Relaxed structures: Ga2AlPSb2

In Ga2AlPSb2, every P atom was replaced by N or As. Each began in the structure of Ga2AlPSb2, and the atoms and the lattice relaxed within its symmetry.

Ga2AlPSb2 (P3m1), relaxed in optB88-vdW (VASP):
{"group": "P3m1", "cell": {"a": 4.234, "c": 10.394}, "sites": [["Al", "1a", 0, 0, 0.0008], ["Ga", "1b", "1/3", "2/3", 0.353], ["Ga", "1c", "2/3", "1/3", 0.6484], ["P", "1b", "1/3", "2/3", 0.5821], ["Sb", "1a", 0, 0, 0.2589], ["Sb", "1c", "2/3", "1/3", 0.9068]]}

Ga2AlPSb2 (P3m1), relaxed in LAK (VASP):
{"group": "P3m1", "cell": {"a": 4.259, "c": 10.47}, "sites": [["Al", "1a", 0, 0, 0.0009], ["Ga", "1b", "1/3", "2/3", 0.3525], ["Ga", "1c", "2/3", "1/3", 0.6491], ["P", "1b", "1/3", "2/3", 0.5811], ["Sb", "1a", 0, 0, 0.2587], ["Sb", "1c", "2/3", "1/3", 0.9076]]}

Ga2AlPSb2 (P3m1), relaxed in MS-PBEl (VASP):
{"group": "P3m1", "cell": {"a": 4.215, "c": 10.388}, "sites": [["Al", "1a", 0, 0, 0.0018], ["Ga", "1b", "1/3", "2/3", 0.3517], ["Ga", "1c", "2/3", "1/3", 0.649], ["P", "1b", "1/3", "2/3", 0.5812], ["Sb", "1a", 0, 0, 0.2596], ["Sb", "1c", "2/3", "1/3", 0.9066]]}

Ga2AlNSb2 (P3m1), unstable to distortion according to a learned potential, relaxed in r2SCAN (our DFT code):
{"group": "P3m1", "cell": {"a": 4.002, "c": 9.972}, "sites": [["Al", "1a", 0, 0, 0.0029], ["Ga", "1b", "1/3", "2/3", 0.3857], ["Ga", "1c", "2/3", "1/3", 0.6244], ["N", "1b", "1/3", "2/3", 0.5777], ["Sb", "1a", 0, 0, 0.2681], ["Sb", "1c", "2/3", "1/3", 0.8913]]}

Ga2AlNSb2 (P3m1), unstable to distortion according to a learned potential, relaxed in PBEsol (our DFT code):
{"group": "P3m1", "cell": {"a": 3.96, "c": 10.032}, "sites": [["Al", "1a", 0, 0, 0.0048], ["Ga", "1b", "1/3", "2/3", 0.3881], ["Ga", "1c", "2/3", "1/3", 0.6219], ["N", "1b", "1/3", "2/3", 0.5788], ["Sb", "1a", 0, 0, 0.2678], ["Sb", "1c", "2/3", "1/3", 0.8886]]}

Ga2AlNSb2 (P3m1), unstable to distortion according to a learned potential, relaxed in optB88-vdW (VASP):
{"group": "P3m1", "cell": {"a": 4.04, "c": 10.101}, "sites": [["Al", "1a", 0, 0, 0.0031], ["Ga", "1b", "1/3", "2/3", 0.3864], ["Ga", "1c", "2/3", "1/3", 0.6237], ["N", "1b", "1/3", "2/3", 0.5776], ["Sb", "1a", 0, 0, 0.2673], ["Sb", "1c", "2/3", "1/3", 0.8919]]}

Ga2AlNSb2 (P3m1), unstable to distortion according to a learned potential, relaxed in LAK (VASP):
{"group": "P3m1", "cell": {"a": 4.091, "c": 10.109}, "sites": [["Al", "1a", 0, 0, 0.0009], ["Ga", "1b", "1/3", "2/3", 0.3846], ["Ga", "1c", "2/3", "1/3", 0.6273], ["N", "1b", "1/3", "2/3", 0.5759], ["Sb", "1a", 0, 0, 0.2668], ["Sb", "1c", "2/3", "1/3", 0.8944]]}

Ga2AlNSb2 (P3m1), unstable to distortion according to a learned potential, relaxed in MS-PBEl (VASP):
{"group": "P3m1", "cell": {"a": 4.034, "c": 10.032}, "sites": [["Al", "1a", 0, 0, 0.0022], ["Ga", "1b", "1/3", "2/3", 0.3871], ["Ga", "1c", "2/3", "1/3", 0.6239], ["N", "1b", "1/3", "2/3", 0.5776], ["Sb", "1a", 0, 0, 0.268], ["Sb", "1c", "2/3", "1/3", 0.8913]]}

Ga2AlNSb2 (P3m1), unstable to distortion according to a learned potential, relaxed in HSE06 (our DFT code):
{"group": "P3m1", "cell": {"a": 3.996, "c": 9.957}, "sites": [["Al", "1a", 0, 0, 0.0025], ["Ga", "1b", "1/3", "2/3", 0.3852], ["Ga", "1c", "2/3", "1/3", 0.6252], ["N", "1b", "1/3", "2/3", 0.5778], ["Sb", "1a", 0, 0, 0.2675], ["Sb", "1c", "2/3", "1/3", 0.8918]]}

Ga2AlNSb2 (P3m1), unstable to distortion according to a learned potential, relaxed in LDA (CP2K):
{"group": "P3m1", "cell": {"a": 3.941, "c": 9.906}, "sites": [["Al", "1a", 0, 0, 0.0034], ["Ga", "1b", "1/3", "2/3", 0.3861], ["Ga", "1c", "2/3", "1/3", 0.6234], ["N", "1b", "1/3", "2/3", 0.5789], ["Sb", "1a", 0, 0, 0.2677], ["Sb", "1c", "2/3", "1/3", 0.8905]]}

Ga2AlAsSb2 (P3m1), relaxed in r2SCAN (our DFT code):
{"group": "P3m1", "cell": {"a": 4.244, "c": 10.407}, "sites": [["Al", "1a", 0, 0, 0.0005], ["As", "1b", "1/3", "2/3", 0.5826], ["Ga", "1b", "1/3", "2/3", 0.3467], ["Ga", "1c", "2/3", "1/3", 0.6539], ["Sb", "1a", 0, 0, 0.2569], ["Sb", "1c", "2/3", "1/3", 0.9095]]}

Ga2AlAsSb2 (P3m1), relaxed in PBEsol (our DFT code):
{"group": "P3m1", "cell": {"a": 4.231, "c": 10.381}, "sites": [["Al", "1a", 0, 0, 0.0007], ["As", "1b", "1/3", "2/3", 0.5831], ["Ga", "1b", "1/3", "2/3", 0.347], ["Ga", "1c", "2/3", "1/3", 0.6534], ["Sb", "1a", 0, 0, 0.257], ["Sb", "1c", "2/3", "1/3", 0.9089]]}

Ga2AlAsSb2 (P3m1), relaxed in optB88-vdW (VASP):
{"group": "P3m1", "cell": {"a": 4.291, "c": 10.51}, "sites": [["Al", "1a", 0, 0, 0.0003], ["As", "1b", "1/3", "2/3", 0.5828], ["Ga", "1b", "1/3", "2/3", 0.3463], ["Ga", "1c", "2/3", "1/3", 0.6541], ["Sb", "1a", 0, 0, 0.2562], ["Sb", "1c", "2/3", "1/3", 0.9102]]}

Ga2AlAsSb2 (P3m1), relaxed in LAK (VASP):
{"group": "P3m1", "cell": {"a": 4.319, "c": 10.583}, "sites": [["Al", "1a", 0, 0, 0.0004], ["As", "1b", "1/3", "2/3", 0.5821], ["Ga", "1b", "1/3", "2/3", 0.3459], ["Ga", "1c", "2/3", "1/3", 0.6545], ["Sb", "1a", 0, 0, 0.2561], ["Sb", "1c", "2/3", "1/3", 0.911]]}

Ga2AlAsSb2 (P3m1), relaxed in MS-PBEl (VASP):
{"group": "P3m1", "cell": {"a": 4.262, "c": 10.478}, "sites": [["Al", "1a", 0, 0, 0.0004], ["As", "1b", "1/3", "2/3", 0.5829], ["Ga", "1b", "1/3", "2/3", 0.3483], ["Ga", "1c", "2/3", "1/3", 0.6528], ["Sb", "1a", 0, 0, 0.2573], ["Sb", "1c", "2/3", "1/3", 0.9084]]}

Ga2AlAsSb2 (P3m1), relaxed in HSE06 (our DFT code):
{"group": "P3m1", "cell": {"a": 4.245, "c": 10.414}, "sites": [["Al", "1a", 0, 0, 0.0005], ["As", "1b", "1/3", "2/3", 0.5827], ["Ga", "1b", "1/3", "2/3", 0.3462], ["Ga", "1c", "2/3", "1/3", 0.6543], ["Sb", "1a", 0, 0, 0.2564], ["Sb", "1c", "2/3", "1/3", 0.9099]]}

Ga2AlAsSb2 (P3m1), held on the lattice of Ga2AlPSb2, relaxed in r2SCAN (our DFT code):
{"group": "P3m1", "cell": {"a": 4.192, "c": 10.304}, "sites": [["Al", "1a", 0, 0, 0.0007], ["As", "1b", "1/3", "2/3", 0.583], ["Ga", "1b", "1/3", "2/3", 0.347], ["Ga", "1c", "2/3", "1/3", 0.6536], ["Sb", "1a", 0, 0, 0.2568], ["Sb", "1c", "2/3", "1/3", 0.9088]]}

Ga2AlAsSb2 (P3m1), held on the lattice of Ga2AlPSb2, relaxed in PBEsol (our DFT code):
{"group": "P3m1", "cell": {"a": 4.176, "c": 10.279}, "sites": [["Al", "1a", 0, 0, 0.001], ["As", "1b", "1/3", "2/3", 0.5835], ["Ga", "1b", "1/3", "2/3", 0.3474], ["Ga", "1c", "2/3", "1/3", 0.6532], ["Sb", "1a", 0, 0, 0.2568], ["Sb", "1c", "2/3", "1/3", 0.9082]]}

Ga2AlAsSb2 (P3m1), held on the lattice of Ga2AlPSb2, relaxed in optB88-vdW (VASP):
{"group": "P3m1", "cell": {"a": 4.234, "c": 10.394}, "sites": [["Al", "1a", 0, 0, 0.0005], ["As", "1b", "1/3", "2/3", 0.5833], ["Ga", "1b", "1/3", "2/3", 0.3467], ["Ga", "1c", "2/3", "1/3", 0.6538], ["Sb", "1a", 0, 0, 0.2561], ["Sb", "1c", "2/3", "1/3", 0.9095]]}

Ga2AlAsSb2 (P3m1), held on the lattice of Ga2AlPSb2, relaxed in LAK (VASP):
{"group": "P3m1", "cell": {"a": 4.26, "c": 10.468}, "sites": [["Al", "1a", 0, 0, 0.0005], ["As", "1b", "1/3", "2/3", 0.5826], ["Ga", "1b", "1/3", "2/3", 0.3467], ["Ga", "1c", "2/3", "1/3", 0.6541], ["Sb", "1a", 0, 0, 0.2559], ["Sb", "1c", "2/3", "1/3", 0.9101]]}

Ga2AlAsSb2 (P3m1), held on the lattice of Ga2AlPSb2, relaxed in MS-PBEl (VASP):
{"group": "P3m1", "cell": {"a": 4.214, "c": 10.387}, "sites": [["Al", "1a", 0, 0, 0.0002], ["As", "1b", "1/3", "2/3", 0.5831], ["Ga", "1b", "1/3", "2/3", 0.3483], ["Ga", "1c", "2/3", "1/3", 0.6539], ["Sb", "1a", 0, 0, 0.2566], ["Sb", "1c", "2/3", "1/3", 0.9079]]}

Ga2AlAsSb2 (P3m1), held on the lattice of Ga2AlPSb2, relaxed in HSE06 (our DFT code):
{"group": "P3m1", "cell": {"a": 4.192, "c": 10.309}, "sites": [["Al", "1a", 0, 0, 0.0008], ["As", "1b", "1/3", "2/3", 0.5831], ["Ga", "1b", "1/3", "2/3", 0.3466], ["Ga", "1c", "2/3", "1/3", 0.654], ["Sb", "1a", 0, 0, 0.2562], ["Sb", "1c", "2/3", "1/3", 0.9092]]}

Ga2AlAsSb2 (P3m1), held on the lattice of Ga2AlPSb2, relaxed in LDA (CP2K):
{"group": "P3m1", "cell": {"a": 4.143, "c": 10.185}, "sites": [["Al", "1a", 0, 0, 0.0007], ["As", "1b", "1/3", "2/3", 0.5834], ["Ga", "1b", "1/3", "2/3", 0.3467], ["Ga", "1c", "2/3", "1/3", 0.6538], ["Sb", "1a", 0, 0, 0.2564], ["Sb", "1c", "2/3", "1/3", 0.909]]}
